Relaxed structures: Cd2HgZnSe4

In Cd2HgZnSe4, a fraction x of the Se atoms was replaced by S. Every composition used one cell of 8 atoms with 4 of these sites, and the atoms and the lattice relaxed.

Cd2HgZnSe4 (Pmm2), relaxed in HSE06 (our DFT code):
{"group": "Pmm2", "cell": {"a": 4.26, "b": 8.538, "c": 6.054}, "sites": [["Cd", "2h", 0.5, 0.2398, 0.5004], ["Hg", "1b", 0, 0.5, 0.0017], ["Se", "1c", 0.5, 0, 0.7799], ["Se", "1d", 0.5, 0.5, 0.7381], ["Se", "2g", 0, 0.2359, 0.2394], ["Zn", "1a", 0, 0, 0.0008]]}

Cd2HgZnSe4 (Pmm2), relaxed in OFR2 (VASP):
{"group": "Pmm2", "cell": {"a": 4.217, "b": 8.473, "c": 6.003}, "sites": [["Cd", "2h", 0.5, 0.2383, 0.5008], ["Hg", "1b", 0, 0.5, 0.0032], ["Se", "1c", 0.5, 0, 0.7831], ["Se", "1d", 0.5, 0.5, 0.7346], ["Se", "2g", 0, 0.2338, 0.2387], ["Zn", "1a", 0, 0, 0.0003]]}

Cd2HgZnSe4 (Pmm2), relaxed in PBEsol+D3(BJ) (SIESTA):
{"group": "Pmm2", "cell": {"a": 4.203, "b": 8.435, "c": 5.942}, "sites": [["Cd", "2h", 0.5, 0.2382, 0.5007], ["Hg", "1b", 0, 0.5, 0.002], ["Se", "1c", 0.5, 0, 0.7821], ["Se", "1d", 0.5, 0.5, 0.7349], ["Se", "2g", 0, 0.2356, 0.2397], ["Zn", "1a", 0, 0, 0.0002]]}

Cd2HgZnSe3S (Pmm2), relaxed in PBEsol (our DFT code):
{"group": "Pmm2", "cell": {"a": 4.146, "b": 8.405, "c": 5.916}, "sites": [["Cd", "2h", 0.5, 0.2316, 0.508], ["Hg", "1b", 0, 0.5, 0.0105], ["S", "1c", 0.5, 0, 0.7819], ["Se", "1d", 0.5, 0.5, 0.7336], ["Se", "2g", 0, 0.2299, 0.2372], ["Zn", "1a", 0, 0, 0.9837]]}

Cd2HgZnSe3S (Pmm2), relaxed in r2SCAN (our DFT code):
{"group": "Pmm2", "cell": {"a": 4.175, "b": 8.483, "c": 5.96}, "sites": [["Cd", "2h", 0.5, 0.232, 0.5081], ["Hg", "1b", 0, 0.5, 0.0119], ["S", "1c", 0.5, 0, 0.7817], ["Se", "1d", 0.5, 0.5, 0.7332], ["Se", "2g", 0, 0.2292, 0.2365], ["Zn", "1a", 0, 0, 0.9839]]}

Cd2HgZnSe2S2 (Pmm2), relaxed in PBEsol (our DFT code):
{"group": "Pmm2", "cell": {"a": 4.106, "b": 8.301, "c": 5.863}, "sites": [["Cd", "2h", 0.5, 0.2401, 0.5139], ["Hg", "1b", 0, 0.5, 0.9928], ["S", "1c", 0.5, 0, 0.7812], ["S", "1d", 0.5, 0.5, 0.7354], ["Se", "2g", 0, 0.2343, 0.2377], ["Zn", "1a", 0, 0, 0.9873]]}

Cd2HgZnSe2S2 (Pmm2), relaxed in r2SCAN (our DFT code):
{"group": "Pmm2", "cell": {"a": 4.135, "b": 8.377, "c": 5.91}, "sites": [["Cd", "2h", 0.5, 0.2402, 0.5138], ["Hg", "1b", 0, 0.5, 0.9948], ["S", "1c", 0.5, 0, 0.7812], ["S", "1d", 0.5, 0.5, 0.7348], ["Se", "2g", 0, 0.2336, 0.2371], ["Zn", "1a", 0, 0, 0.9874]]}

Cd2HgZnSe2S2 (Pmm2), relaxed in OFR2 (VASP):
{"group": "Pmm2", "cell": {"a": 4.112, "b": 8.329, "c": 5.878}, "sites": [["Cd", "2h", 0.5, 0.2399, 0.5137], ["Hg", "1b", 0, 0.5, 0.9959], ["S", "1c", 0.5, 0, 0.7818], ["S", "1d", 0.5, 0.5, 0.7343], ["Se", "2g", 0, 0.233, 0.2371], ["Zn", "1a", 0, 0, 0.9862]]}

Cd2HgZnSe2S2 (Pmm2), relaxed in PBEsol+D3(BJ) (SIESTA):
{"group": "Pmm2", "cell": {"a": 4.095, "b": 8.271, "c": 5.816}, "sites": [["Cd", "2h", 0.5, 0.2389, 0.5153], ["Hg", "1b", 0, 0.5, 0.9889], ["S", "1c", 0.5, 0, 0.7821], ["S", "1d", 0.5, 0.5, 0.7331], ["Se", "2g", 0, 0.2356, 0.2389], ["Zn", "1a", 0, 0, 0.9876]]}

Cd2HgZnSeS3 (Pmm2), relaxed in PBEsol (our DFT code):
{"group": "Pmm2", "cell": {"a": 4.092, "b": 8.142, "c": 5.805}, "sites": [["Cd", "2h", 0.5, 0.2456, 0.4933], ["Hg", "1b", 0, 0.5, 0.9953], ["S", "1d", 0.5, 0.5, 0.7369], ["S", "2g", 0, 0.2385, 0.2396], ["Se", "1c", 0.5, 0, 0.7842], ["Zn", "1a", 0, 0, 0.018]]}

Cd2HgZnSeS3 (Pmm2), relaxed in r2SCAN (our DFT code):
{"group": "Pmm2", "cell": {"a": 4.123, "b": 8.211, "c": 5.857}, "sites": [["Cd", "2h", 0.5, 0.2452, 0.4935], ["Hg", "1b", 0, 0.5, 0.996], ["S", "1d", 0.5, 0.5, 0.7362], ["S", "2g", 0, 0.2376, 0.2393], ["Se", "1c", 0.5, 0, 0.7847], ["Zn", "1a", 0, 0, 0.0174]]}

Cd2HgZnS4 (Pmm2), relaxed in OFR2 (VASP):
{"group": "Pmm2", "cell": {"a": 4.032, "b": 8.127, "c": 5.754}, "sites": [["Cd", "2h", 0.5, 0.2379, 0.5011], ["Hg", "1b", 0, 0.5, 0.0062], ["S", "1c", 0.5, 0, 0.7849], ["S", "1d", 0.5, 0.5, 0.7334], ["S", "2g", 0, 0.2319, 0.2371], ["Zn", "1a", 0, 0, 0.9991]]}

Cd2HgZnS4 (Pmm2), relaxed in PBEsol+D3(BJ) (SIESTA):
{"group": "Pmm2", "cell": {"a": 4.007, "b": 8.057, "c": 5.694}, "sites": [["Cd", "2h", 0.5, 0.2379, 0.5007], ["Hg", "1b", 0, 0.5, 0.0042], ["S", "1c", 0.5, 0, 0.7834], ["S", "1d", 0.5, 0.5, 0.7334], ["S", "2g", 0, 0.2337, 0.2386], ["Zn", "1a", 0, 0, 0.0001]]}
